Relaxed structures: SiSn

In SiSn, a fraction x of the Sn atoms was replaced by Ge. Every composition used one cell of 8 atoms with 4 of these sites, and the atoms and the lattice relaxed.

SiSn (F-43m), relaxed in rev-vdW-DF2 (CP2K):
{"group": "F-43m", "cell": {"a": 6.084}, "sites": [["Si", "4b", 0, 0, 0.5], ["Sn", "4d", 0.25, 0.25, 0.75]]}

Si2SnGe (P-4m2), relaxed in rev-vdW-DF2 (CP2K):
{"group": "P-4m2", "cell": {"a": 4.131, "c": 5.87}, "sites": [["Ge", "1b", 0.5, 0.5, 0], ["Si", "2g", 0, 0.5, 0.7678], ["Sn", "1d", 0, 0, 0.5]]}
